Relaxed structures: TaC

One point defect at a time was put into TaC: C vacancy; H interstitial; O interstitial. The perfect cell has 32 atoms. Its lattice was held, and the atoms relaxed.

A neutral O interstitial in TaC (Fm-3m), 32-atom cell, relaxed in PBE (VASP):
{"group": "R3m", "cell": {"a": 12.667, "c": 7.757}, "sites": [["C", "3a", 0, 0, 0.2927], ["C", "9b", 0.0006, 0.5003, 0.2454], ["C", "9b", 0.0845, 0.1691, 0.9061], ["C", "9b", 0.1687, 0.0843, 0.5799], ["C", "18c", 0.085, 0.4177, 0.9128], ["O", "3a", 0, 0, 0.1163], ["Ta", "3a", 0, 0, 0.7499], ["Ta", "9b", 0.0044, 0.5022, 0.7424], ["Ta", "9b", 0.085, 0.1699, 0.4272], ["Ta", "9b", 0.1844, 0.0922, 0.0725], ["Ta", "18c", 0.0837, 0.4147, 0.4073]]}
